Mo2CrTiN4 (P-3m1)

Mo2CrTiN4 was modelled from Mo2CrRuN4 (P-3m1; itself made from MoN by substitution) by replacing Ru by Ti.

How was it computed?
We optimised the atoms and lattice with plane-wave r2SCAN in our DFT code, keeping the symmetry. For comparison we relaxed it with the hybrid HSE06 (our DFT code) and PBEsol (our DFT code).

Computing times, on virtual CPUs of a shared AMD EPYC server
Method | k-points | One run
r2SCAN (our DFT code) | 14×14×3 | 39 s on 1 CPU
PBEsol (our DFT code) | 14×14×3 | 22 s on 1 CPU
r2SCAN+rVV10 (our DFT code) | 14×14×3 | 19 s on 1 CPU
TM (VASP) | 14×14×3 | not given
HSE06 (our DFT code) | 11×11×3 | 27 s on 4 CPUs
HSE12s (our DFT code) | 11×11×3 | 28 s on 4 CPUs
RPA@r2SCAN (VASP) | n/a | not given
PBEsol+DMFT (w2dynamics) | 20×20×6 | not given
One run is the wall time to compute the 8-atom cell from scratch, at fixed geometry with those k-points, plus any analysis of its bands, orbitals and charges, which differs between methods. The RPA's time for a cell covers about twenty starts of its program, on the primitive cell and several k-meshes, which count as one run. DMFT's k-points and times are for primitive cells, which can have fewer atoms, and one run covers its bands and all the iterations of its loop.

The properties listed below are for a state with no moment on Cr. HSE06 tends to make a metal's bands too wide and its moments too large, so a GGA is often nearer to measurement. The density of states is a broadened average over interpolated bands, and can be 20% or more from the value at the Fermi level itself.

Where are the atoms?
The crystal is trigonal (P-3m1). Its primitive cell in POSCAR format:
Mo2CrTiN4
1.0
2.8352 0 0
-1.4176 2.4553 0
0 0 10.8577
N Cr Mo Ti
4 1 2 1
Direct
0.3333 0.6667 0.3704
0.6667 0.3333 0.6296
0.6667 0.3333 0.8831
0.3333 0.6667 0.1169
0 0 0
0 0 0.2435
0 0 0.7565
0 0 0.5

What is known of its stability?
At 0 K, PBEsol finds no imaginary vibration at the zone centre. The RPA's numerical error is about 5 meV per atom in a crystal with a clear gap and 15 in one without, or at times three times that, so it doesn't resolve smaller differences. Its formation energies count from magnetic elements whose own energies can be 0.1 to 0.2 eV per atom off. In RPA@r2SCAN (VASP), at the r2SCAN geometry, this crystal's formation energy from the elements is −0.727 eV/atom.

What does the calculation predict?
Formation energy (eV/atom): r2SCAN gives −0.808, HSE06 gives −0.602, PBEsol gives −0.903
Volume per atom (Å³): r2SCAN gives 9.45, HSE06 gives 9.32, PBEsol gives 9.27
Bulk modulus (GPa): r2SCAN gives 344, HSE06 gives 335, PBEsol gives 352
Density of states at E_F (states/eV per atom): r2SCAN gives 0.43, HSE06 gives 0.36, PBEsol gives 0.43
Shear modulus (GPa): r2SCAN gives 220, HSE06 gives 230, PBEsol gives 229
Debye temperature from elasticity (K): r2SCAN gives 838, HSE06 gives 853, PBEsol gives 851

It has no band gap in r2SCAN, and the states at the Fermi level are mainly Cr d, Ti d and Mo d. It has none in HSE06 or HSE12s either. Dynamical mean-field theory (PBEsol+DMFT in w2dynamics; U = 5.7 eV and J = 0.7 eV on Cr d; U = 3.7 eV and J = 0.53 eV on Mo d; U = 4.6 eV and J = 0.57 eV on Ti d; a static U of 6 eV on N p) describes the paramagnet at 600 K. Such results depend on U and J, and some true Mott insulators stay metals. The paramagnet is a metal whose quasiparticles are damped, so its mass enhancement is rough. It has a mass enhancement of 2.0 and unscreened d moments of up to 1.2 μB.